Relaxed structures: FeCo3

Biaxial strain was applied to FeCo3 in the (001) plane. Positive strain is tensile. The atoms and the rest of the lattice relaxed, so that the only stress is the imposed one.

FeCo3 (P4/mmm), -1% biaxial strain in the (001) plane, spin-polarized, relaxed in PBEsol:
{"group": "P4/mmm", "cell": {"a": 2.434, "c": 7.108}, "sites": [["Co", "1b", 0, 0, 0.5], ["Co", "2h", 0.5, 0.5, 0.2565], ["Fe", "1a", 0, 0, 0]]}

FeCo3 (P4/mmm), +1% biaxial strain in the (001) plane, spin-polarized, relaxed in PBEsol:
{"group": "P4/mmm", "cell": {"a": 2.484, "c": 6.937}, "sites": [["Co", "1b", 0, 0, 0.5], ["Co", "2h", 0.5, 0.5, 0.2566], ["Fe", "1a", 0, 0, 0]]}

FeCo3 (P4/mmm), +2% biaxial strain in the (001) plane, spin-polarized, relaxed in PBEsol:
{"group": "P4/mmm", "cell": {"a": 2.508, "c": 6.843}, "sites": [["Co", "1b", 0, 0, 0.5], ["Co", "2h", 0.5, 0.5, 0.2564], ["Fe", "1a", 0, 0, 0]]}

FeCo3 (P4/mmm), +2% biaxial strain in the (001) plane, other dimensions held, spin-polarized, relaxed in PBEsol:
{"group": "P4/mmm", "cell": {"a": 2.508, "c": 7.025}, "sites": [["Co", "1b", 0, 0, 0.5], ["Co", "2h", 0.5, 0.5, 0.2574], ["Fe", "1a", 0, 0, 0]]}
